Relaxed structures: Hf3Ti2N5

In Hf3Ti2N5, every Ti atom was replaced by V, Zr, Mo or Ru. Each began in the structure of Hf3Ti2N5, and the atoms and the lattice relaxed within its symmetry.

Hf3V2N5 (Immm), spin-polarized, unstable to distortion according to a learned potential, relaxed in PBE (Quantum ESPRESSO):
{"group": "Immm", "cell": {"a": 3.124, "b": 4.437, "c": 15.638}, "sites": [["Hf", "2c", 0, 0, 0.5], ["Hf", "4i", 0, 0, 0.3024], ["N", "2b", 0, 0.5, 0.5], ["N", "4j", 0, 0.5, 0.0994], ["N", "4j", 0, 0.5, 0.3018], ["V", "4i", 0, 0, 0.1012]]}

Hf3Zr2N5 (Immm), relaxed in PBE (Quantum ESPRESSO):
{"group": "Immm", "cell": {"a": 3.223, "b": 4.561, "c": 16.157}, "sites": [["Hf", "2c", 0, 0, 0.5], ["Hf", "4i", 0, 0, 0.3006], ["N", "2b", 0, 0.5, 0.5], ["N", "4j", 0, 0.5, 0.0997], ["N", "4j", 0, 0.5, 0.2971], ["Zr", "4i", 0, 0, 0.1]]}

Hf3Mo2N5 (Immm), held on the lattice of Hf3Ti2N5, relaxed in PBE (Quantum ESPRESSO):
{"group": "Immm", "cell": {"a": 3.144, "b": 4.443, "c": 15.723}, "sites": [["Hf", "2c", 0, 0, 0.5], ["Hf", "4i", 0, 0, 0.3043], ["Mo", "4i", 0, 0, 0.1055], ["N", "2b", 0, 0.5, 0.5], ["N", "4j", 0, 0.5, 0.0975], ["N", "4j", 0, 0.5, 0.2958]]}
